Crystal record: CoPt5GeSi5 (Pm)

This crystal was built from Ni6GeSi5 (Pm; itself made from NiSi by substitution) by replacing 83.3% of the Ni by Pt in an ordered pattern, then replacing Ni by Co.

The DFT code relaxed the cell in PBE, with the DFT code's soft PAW datasets, plane waves to 420 eV, Gaussian smearing of 0.1 eV. A copy was also relaxed with the machine-learned potential MACE-MPA-0 and r2SCAN.

Computing times, on virtual CPUs of a shared Intel Xeon (Granite Rapids) server
Method | k-points | One run
PBE | 5×9×4 | 4.4 min on 1 CPU
r2SCAN | 5×9×4 | 2.4 min on 1 CPU
MACE-MPA-0 | n/a | under 1 s on 1 CPU
One run is the wall time to compute the 12-atom cell from scratch, at fixed geometry with those k-points, plus any analysis of its bands, orbitals and charges, which differs between methods.

The density of states is a broadened average over interpolated bands, and can be 20% or more from the value at the Fermi level itself. The properties listed below are for a state with no moment on Co.

Monoclinic, Pm (No. 6), with a = 6.036 Å, b = 3.407 Å, c = 8.445 Å, β = 92.0°
Si 1b (0.632, 1/2, 0.463), 1a (0.222, 0, 0.395), 1b (0.928, 1/2, 0.758), 1a (0.569, 0, 0.712), 1b (0.280, 1/2, 0.112)
Pt 1a (0.546, 0, 0.236), 1b (0.960, 1/2, 0.291), 1b (0.281, 1/2, 0.603), 1a (0.208, 0, 0.881), 1b (0.605, 1/2, 0.932)
Co 1a (0.884, 0, 0.563)
Ge 1a (0.886, 0, 0.055)

At 0 K, MACE-MPA-0 finds no imaginary vibration in a supercell of 24 atoms.

Method | Formation energy (eV/atom) | Volume per atom (Å³) | Bulk modulus (GPa) | Density of states within 0.4 eV of E_F (states/eV per atom)
PBE | −0.541 | 14.46 | n/a | 0.17
MACE-MPA-0 | −0.527 | 14.26 | 191 | n/a
r2SCAN | −0.522 | 14.14 | n/a | 0.15

It has no band gap in PBE.